Relaxed structures: SbAsF6

Shear strain was applied to SbAsF6 between [100] and [010]. The strain is the decrease of the right angle between them, in hundredths of a radian. Indices refer to the conventional cell of the ordered crystal (Pm). Only the atoms relaxed in the strained cells.

SbAsF6 (Pm), +1.8% shear strain between [100] and [010], relaxed in PBE+D3(BJ) (GPAW) (doubtful):
8
Lattice="4.4346 0.0396 0.0088 0.0654 7.218 0.0001 -1.6816 -0.0151 4.167" pbc="T T T"
F 1.845 2.385 0.193
F 1.877 4.913 0.219
As 2.94 3.627 0.898
F -0.527 1.334 1.737
F -0.463 5.854 1.763
F 2.088 3.625 2.465
F 1.649 7.218 2.836
Sb -0.333 7.212 3.16

SbAsF6 (Pm), +3.6% shear strain between [100] and [010], relaxed in PBE+D3(BJ) (GPAW) (doubtful):
8
Lattice="4.4346 0.0792 0.0088 0.1309 7.218 0.0003 -1.6816 -0.0302 4.167" pbc="T T T"
F 1.864 2.422 0.182
F 1.925 4.95 0.229
As 2.973 3.644 0.898
F -0.525 1.321 1.726
F -0.399 5.842 1.774
F 2.12 3.643 2.464
F 1.713 7.219 2.838
Sb -0.268 7.206 3.16

SbAsF6 (Pm), +5.4% shear strain between [100] and [010], relaxed in PBE+D3(BJ) (GPAW) (doubtful):
8
Lattice="4.4346 0.1189 0.0088 0.1963 7.218 0.0004 -1.6816 -0.0453 4.167" pbc="T T T"
F 1.882 2.461 0.171
F 1.975 4.987 0.24
As 3.007 3.661 0.897
F -0.525 1.305 1.713
F -0.334 5.827 1.787
F 2.153 3.662 2.464
F 1.777 7.221 2.84
Sb -0.204 7.2 3.161
